Relaxed structures: Te2Se

Hydrostatic pressure was applied to Te2Se. The atoms and the lattice relaxed at each pressure.

Te2Se (R3m), relaxed in HSE06+D3 (VASP):
{"group": "R3m", "cell": {"a": 4.038, "c": 19.584}, "sites": [["Se", "3a", 0, 0, 0.5092], ["Te", "3a", 0, 0, 0.0009], ["Te", "3a", 0, 0, 0.7621]]}

Te2Se (R3m), relaxed in rev-vdW-DF2 (VASP):
{"group": "R3m", "cell": {"a": 4.084, "c": 19.09}, "sites": [["Se", "3a", 0, 0, 0.5145], ["Te", "3a", 0, 0, 0.762], ["Te", "3a", 0, 0, 0.9957]]}

Te2Se (R3m), relaxed in LDA (GPAW):
{"group": "R3m", "cell": {"a": 4.006, "c": 18.442}, "sites": [["Se", "3a", 0, 0, 0.5162], ["Te", "3a", 0, 0, 0.762], ["Te", "3a", 0, 0, 0.994]]}

Te2Se (R3m), at 0.5 GPa, relaxed in HSE06+D3 (VASP):
{"group": "R3m", "cell": {"a": 4.021, "c": 19.268}, "sites": [["Se", "3a", 0, 0, 0.5109], ["Te", "3a", 0, 0, 0.7621], ["Te", "3a", 0, 0, 0.9992]]}

Te2Se (R3m), at 0.5 GPa, relaxed in rev-vdW-DF2 (VASP):
{"group": "R3m", "cell": {"a": 4.069, "c": 18.904}, "sites": [["Se", "3a", 0, 0, 0.4843], ["Te", "3a", 0, 0, 0.0054], ["Te", "3a", 0, 0, 0.2381]]}

Te2Se (R3m), at 0.5 GPa, relaxed in LDA (GPAW):
{"group": "R3m", "cell": {"a": 3.992, "c": 18.319}, "sites": [["Se", "3a", 0, 0, 0.4828], ["Te", "3a", 0, 0, 0.0069], ["Te", "3a", 0, 0, 0.2381]]}

Te2Se (R3m), at 1 GPa, relaxed in HSE06+D3 (VASP):
{"group": "R3m", "cell": {"a": 4.006, "c": 19.043}, "sites": [["Se", "3a", 0, 0, 0.5123], ["Te", "3a", 0, 0, 0.7621], ["Te", "3a", 0, 0, 0.9979]]}

Te2Se (R3m), at 1 GPa, relaxed in rev-vdW-DF2 (VASP):
{"group": "R3m", "cell": {"a": 4.053, "c": 18.767}, "sites": [["Se", "3a", 0, 0, 0.5167], ["Te", "3a", 0, 0, 0.7619], ["Te", "3a", 0, 0, 0.9936]]}

Te2Se (R3m), at 1 GPa, relaxed in LDA (GPAW):
{"group": "R3m", "cell": {"a": 3.978, "c": 18.219}, "sites": [["Se", "3a", 0, 0, 0.518], ["Te", "3a", 0, 0, 0.7619], ["Te", "3a", 0, 0, 0.9923]]}

Te2Se (R3m), at 1.5 GPa, relaxed in HSE06+D3 (VASP):
{"group": "R3m", "cell": {"a": 3.993, "c": 18.862}, "sites": [["Se", "3a", 0, 0, 0.4866], ["Te", "3a", 0, 0, 0.0032], ["Te", "3a", 0, 0, 0.238]]}

Te2Se (R3m), at 1.5 GPa, relaxed in rev-vdW-DF2 (VASP):
{"group": "R3m", "cell": {"a": 4.037, "c": 18.658}, "sites": [["Se", "3a", 0, 0, 0.4825], ["Te", "3a", 0, 0, 0.0072], ["Te", "3a", 0, 0, 0.2382]]}

Te2Se (R3m), at 1.5 GPa, relaxed in LDA (GPAW):
{"group": "R3m", "cell": {"a": 3.964, "c": 18.137}, "sites": [["Se", "3a", 0, 0, 0.5187], ["Te", "3a", 0, 0, 0.7619], ["Te", "3a", 0, 0, 0.9916]]}
